Relaxed structures: CsAgO

The crystal structure of CsAgO was changed from I4/mmm to I4/m or I-4m2. The composition was held, and the atoms and the lattice relaxed within each structure's symmetry.

CsAgO (I4/mmm), started as I4/mmm, relaxed in PBEsol (VASP):
{"group": "I4/mmm", "cell": {"a": 10.137, "c": 6.14}, "sites": [["Ag", "8h", 0.1419, 0.1419, 0], ["Cs", "8j", 0, 0.3056, 0.5], ["O", "8i", 0, 0.2839, 0]]}
